Relaxed structures: AuInSTe

Hydrostatic pressure was applied to AuInSTe. The atoms and the lattice relaxed at each pressure.

AuInSTe (R3m), at 1.5 GPa, relaxed in PBE (VASP):
{"group": "R3m", "cell": {"a": 4.3, "c": 21.259}, "sites": [["Au", "3a", 0, 0, 0.2752], ["In", "3a", 0, 0, 0.7304], ["S", "3a", 0, 0, 0.6151], ["Te", "3a", 0, 0, 0.1292]]}

AuInSTe (R3m), at 3 GPa, relaxed in PBE (VASP):
{"group": "R3m", "cell": {"a": 4.268, "c": 20.932}, "sites": [["Au", "3a", 0, 0, 0.275], ["In", "3a", 0, 0, 0.7306], ["S", "3a", 0, 0, 0.6141], ["Te", "3a", 0, 0, 0.1304]]}

AuInSTe (R3m), at 4.5 GPa, relaxed in PBE (VASP):
{"group": "R3m", "cell": {"a": 4.239, "c": 20.668}, "sites": [["Au", "3a", 0, 0, 0.2753], ["In", "3a", 0, 0, 0.7306], ["S", "3a", 0, 0, 0.613], ["Te", "3a", 0, 0, 0.131]]}
